Relaxed structures: GeSi3

Films of GeSi3 with (100) faces were cut to different thicknesses. Hydrogen caps every broken bond. Indices refer to the conventional cell of the ordered crystal (Pmn21). On the cubic axes of the simpler crystal in which Si and Ge aren't told apart, (100) is of the type {110}. The in-plane lattice was held at the bulk's, and all atoms relaxed.

GeSi3 (Pmn21), relaxed in PBE (GPAW):
{"group": "Pmn2_1", "cell": {"a": 3.921, "b": 7.838, "c": 5.538}, "sites": [["Ge", "2a", 0, 0.6275, 0.2496], ["Si", "2a", 0, 0.1226, 0.2503], ["Si", "2a", 0, 0.3706, 0.4941], ["Si", "2a", 0, 0.8796, 0.506]]}

The (100) surface of GeSi3 (Pmn21), 3.9 Å film, hydrogen-capped, relaxed in PBEsol (VASP):
16
Lattice="7.7539 0 0 0 5.483 0 0 0 17.4764" pbc="T T F"
H 2.876 3.217 6.526
H 0.948 0.879 6.568
H 4.868 0.851 6.561
H 6.816 3.239 6.573
Si 0.948 0.003 7.793
Ge 2.897 4.117 7.782
Si 6.796 4.125 7.792
Si 4.868 5.449 7.779
Si 0.958 1.383 9.685
Ge 4.857 1.375 9.694
Si 2.886 2.707 9.697
Si 6.806 2.744 9.683
H 0.938 0.498 10.904
H 2.886 3.592 10.915
H 6.806 3.62 10.908
H 4.878 0.476 10.951

The (100) surface of GeSi3 (Pmn21), 3.9 Å film, hydrogen-capped, relaxed in LDA (CP2K):
16
Lattice="7.6862 0 0 0 5.4309 0 0 0 17.4764" pbc="T T F"
H 0.948 0.88 6.596
H 4.816 0.85 6.579
H 2.849 3.176 6.566
H 6.758 3.203 6.595
Si 0.945 0.003 7.805
Ge 2.872 4.072 7.794
Si 6.736 4.089 7.798
Si 4.819 5.399 7.785
Si 0.951 1.373 9.678
Ge 4.814 1.356 9.683
Si 2.867 2.684 9.692
Si 6.741 2.718 9.671
H 0.928 0.488 10.882
H 4.837 0.461 10.91
H 2.87 3.566 10.897
H 6.738 3.595 10.881

The (100) surface of GeSi3 (Pmn21), 5.8 Å film, hydrogen-capped, relaxed in PBEsol (VASP):
20
Lattice="7.7539 0 0 0 5.483 0 0 0 19.4214" pbc="T T F"
H 2.865 3.223 6.522
H 4.875 0.845 6.553
H 0.941 0.886 6.58
H 6.826 3.234 6.581
Si 0.944 0.009 7.806
Ge 2.895 4.12 7.783
Si 6.798 4.121 7.8
Si 4.871 5.448 7.775
Si 0.958 1.378 9.711
Ge 4.857 1.359 9.711
Si 2.888 2.717 9.711
Si 6.805 2.758 9.711
Si 0.944 0.009 11.616
Ge 2.895 4.12 11.638
Si 6.798 4.121 11.621
Si 4.871 5.448 11.646
H 0.941 0.886 12.841
H 6.826 3.234 12.84
H 4.875 0.845 12.869
H 2.865 3.223 12.899

The (100) surface of GeSi3 (Pmn21), 5.8 Å film, hydrogen-capped, relaxed in LDA (CP2K):
20
Lattice="7.6862 0 0 0 5.4309 0 0 0 19.4214" pbc="T T F"
H 4.827 0.849 6.589
H 0.937 0.885 6.614
H 2.844 3.185 6.568
H 6.764 3.195 6.615
Si 0.941 0.007 7.823
Ge 2.87 4.076 7.801
Si 6.738 4.082 7.818
Si 4.824 5.398 7.795
Ge 4.813 1.345 9.711
Si 0.952 1.365 9.711
Si 2.865 2.693 9.711
Si 6.743 2.73 9.711
Si 0.941 0.007 11.598
Ge 2.87 4.076 11.621
Si 6.738 4.082 11.603
Si 4.824 5.398 11.626
H 4.827 0.849 12.832
H 0.937 0.885 12.807
H 6.764 3.195 12.806
H 2.844 3.185 12.854

The (100) surface of GeSi3 (Pmn21), 7.8 Å film, hydrogen-capped, relaxed in PBEsol (VASP):
24
Lattice="7.7539 0 0 0 5.483 0 0 0 21.3663" pbc="T T F"
H 4.881 0.838 6.548
H 2.861 3.231 6.516
H 0.934 0.891 6.588
H 6.831 3.229 6.592
Si 0.942 0.011 7.812
Ge 2.893 4.124 7.781
Si 6.8 4.119 7.809
Si 4.873 5.446 7.775
Si 0.958 1.376 9.722
Ge 4.857 1.361 9.71
Si 2.886 2.718 9.708
Si 6.807 2.761 9.724
Si 0.947 0.019 11.642
Si 6.796 4.117 11.645
Ge 2.897 4.102 11.656
Si 4.868 5.459 11.658
Si 0.954 1.377 13.558
Ge 4.861 1.382 13.585
Si 2.881 2.704 13.592
Si 6.812 2.753 13.554
H 0.923 0.487 14.775
H 2.873 3.579 14.819
H 6.82 3.633 14.778
H 4.893 0.49 14.85

The (100) surface of GeSi3 (Pmn21), 7.8 Å film, hydrogen-capped, relaxed in PBE (GPAW):
24
Lattice="7.8373 0 0 0 5.5388 0 0 0 21.3663" pbc="T T F"
H 4.945 0.821 6.515
H 2.883 3.278 6.466
H 0.933 0.887 6.567
H 6.913 3.281 6.572
Si 4.932 5.493 7.748
Si 0.944 0.013 7.794
Ge 2.92 4.17 7.755
Si 6.876 4.166 7.792
Si 0.965 1.392 9.713
Ge 4.913 1.376 9.701
Si 2.91 2.739 9.697
Si 6.887 2.794 9.717
Si 0.951 0.025 11.649
Ge 2.924 4.146 11.666
Si 6.872 4.162 11.653
Si 4.927 5.508 11.669
Si 0.962 1.397 13.575
Ge 4.917 1.401 13.612
Si 2.905 2.724 13.618
Si 6.893 2.782 13.572
H 0.925 0.512 14.794
H 6.904 3.656 14.8
H 4.955 0.509 14.9
H 2.892 3.59 14.851

The (100) surface of GeSi3 (Pmn21), 7.8 Å film, hydrogen-capped, relaxed in LDA (CP2K):
24
Lattice="7.6862 0 0 0 5.4309 0 0 0 21.3663" pbc="T T F"
H 4.832 0.84 6.592
H 0.932 0.891 6.631
H 2.839 3.19 6.576
H 6.768 3.191 6.634
Si 0.939 0.01 7.839
Ge 2.868 4.08 7.81
Si 6.739 4.081 7.835
Si 4.825 5.396 7.803
Ge 4.813 1.349 9.718
Si 0.952 1.363 9.731
Si 2.863 2.694 9.72
Si 6.745 2.732 9.732
Si 0.941 0.017 11.634
Ge 2.873 4.064 11.648
Si 6.735 4.079 11.635
Si 4.823 5.409 11.646
Si 0.947 1.366 13.531
Si 6.748 2.725 13.527
Ge 4.818 1.364 13.556
Si 2.861 2.681 13.563
H 0.918 0.475 14.732
H 6.754 3.606 14.735
H 4.848 0.475 14.79
H 2.854 3.556 14.775
